Relaxed structures: LiCo2Tl

In LiCo2Tl, every Co atom was replaced by Fe, Ni or Ir. Each began in the structure of LiCo2Tl, and the atoms and the lattice relaxed within its symmetry.

LiIr2Tl (P63/mmc), held on the lattice of LiCo2Tl, relaxed in PBEsol (VASP):
{"group": "P6_3/mmc", "cell": {"a": 4.206, "c": 7.466}, "sites": [["Ir", "4f", "1/3", "2/3", 0.5887], ["Li", "2a", 0, 0, 0], ["Tl", "2c", "1/3", "2/3", 0.25]]}
